RbVOBr3Cl (P1)

This crystal was built from RbVOBr4 (C2) by replacing 25% of the Br by Cl in an ordered pattern.

The DFT code relaxed the cell in PBEsol, with the DFT code's soft PAW datasets, plane waves to 420 eV, Gaussian smearing of 0.02 eV. A copy was also relaxed with the hybrid HSE06, the machine-learned potential PET-OMat-S and r2SCAN.

Computing times, on virtual CPUs of a shared AMD EPYC server
Method | k-points | One run
PBEsol | 6×6×4 | 61 s on 1 CPU
r2SCAN | 6×6×4 | 69 s on 1 CPU
HSE06 | 4×4×3 | 2.1 min on 1 CPU
PET-OMat-S | n/a | under 1 s on 1 CPU
One run is the wall time to compute the 7-atom cell from scratch, at fixed geometry with those k-points, plus any analysis of its bands, orbitals and charges, which differs between methods. Semilocal runs correct the energies, forces and stresses of HSE06 for a coarse k-mesh, and a single run's time leaves them out.

The formation energy's elemental references include the Br2 molecule. The HSE06 k-mesh is coarse, which can put its gap about 0.05 eV off.

The crystal is triclinic (P1). Its primitive cell in extended XYZ format, in Å:
7
Lattice="6.0991 -2.3336 -0.0811 6.0851 2.2924 -0.0822 -2.324 0.0064 6.8636" pbc="T T T"
O 4.951 -2.05 3.328
V 4.948 -0.479 3.334
Cl 6.874 0.029 2.294
Br 2.858 0.021 4.412
Br 6.071 0.022 5.433
Br 3.811 0.021 1.221
Rb 0.075 0.015 0.079

Property | PBEsol | HSE06 | PET-OMat-S | r2SCAN
Band gap (eV) | 0.81 | 2.05 | n/a | 1.07
Formation energy (eV/atom) | −1.515 | −1.554 | n/a | −1.677
Volume per atom (Å³) | 27.51 | 31.89 | 33.21 | 28.68
Bulk modulus (GPa) | 8 | 5 | 5 | 10
Shear modulus (GPa) | 5 | 3 | 3 | 6
Debye temperature from elasticity (K) | 123 | 100 | 101 | 136

In PBEsol the gap is nearly direct; the valence edge is mainly Br p; the conduction edge is mainly V d.

At 0 K, PBEsol finds no imaginary vibration at the zone centre, though PET-OMat-S finds a vibration that is very soft or unstable.